Crystal record: TmNi2As2 (P3221)

The starting structure is that of SrIr2P2 (P3221), with Sr replaced by Tm, Ir replaced by Ni, and P replaced by As.

Method
VASP relaxed the atoms and the lattice in PBE, with PBE PAW potentials (Ni_pv, As, Tm_3), a 520 eV cutoff, Gaussian smearing of 0.1 eV and 5×5×4 k-points along the computed cell's own vectors. The spins are collinear and spin–orbit coupling is left out, so no moment has an orbital part. An atom's moment is the part within a sphere round it, so the atoms' moments needn't add up to the cell's.

Computing times, on virtual CPUs of a shared Intel Xeon server
Method | k-points | Work | Runs | Total CPU time
PBE (VASP) | 5×5×4 | 1 cell of 15 atoms, relaxed | 6 | 2.8 h
A total includes any relaxation, mostly from another method's geometry, and further runs for band edges, spin states, other properties or references, whose cells and meshes can differ.

A machine-learned potential finds that the relaxed structure, once disturbed, distorts and gains about 45 meV per atom or more. The 4f electrons of Tm are frozen in the core, as in Tm³⁺, so no computed moment includes theirs. By Hund's rules the free ion has 7 μB, from spin and orbit together, and a crystal's field can lower that. The PBE formation energy is against the pure elements, each relaxed by the same method, and has no fitted corrections. In a test on known compounds, such values lay typically 0.05 eV per atom from measured enthalpies, and over 0.18 in one case of ten. It doesn't show whether the crystal is stable against other compounds.

Structure
The crystal is trigonal (P3221). Its 15-atom cell in fractional coordinates:
a, b, c = 6.623, 6.623, 6.961 Å; α, β, γ = 90°, 90°, 120°
Ni 0.896 0.896 0.5
Ni 0.104 0 0.1667
Ni 0.4634 0.4634 0
Ni 0 0.5366 0.3333
Ni 0.5366 0 0.6667
Ni 0 0.104 0.8333
As 0.904 0.2565 0.5599
As 0.2565 0.904 0.4401
As 0.096 0.3524 0.1068
As 0.7435 0.6476 0.2265
As 0.3524 0.096 0.8932
As 0.6476 0.7435 0.7735
Tm 0 0.6209 0.8333
Tm 0.3791 0.3791 0.5
Tm 0.6209 0 0.1667

Spin moments in μB, without the 4f electrons of Tm, in the same order of atoms:
PBE: 0.00 0.00 0.00 0.00 0.00 0.00 0.00 0.00 0.00 0.00 0.00 0.00 0.00 0.00 0.00

Results
Net spin moment of the 15-atom cell, without the 4f electrons of Tm: PBE gives 0.00 μB
Formation energy: PBE gives −0.585 eV/atom
Volume: PBE gives 17.63 Å³ per atom

In PBE the state given has no atom with a moment of 0.1 μB or more, and no gap or one of under 0.1 eV. Its spins started with sizes of 1.5 μB on Ni. The crystal was first relaxed from a start with parallel spins, and two other patterns of signs were then tried at that geometry. Both ended with much the same moments as the first. An order that wasn't tried may lie lower. The relaxation kept the symmetry of the atoms and their starting spins. Any distortions of under 0.02 Å were then averaged out.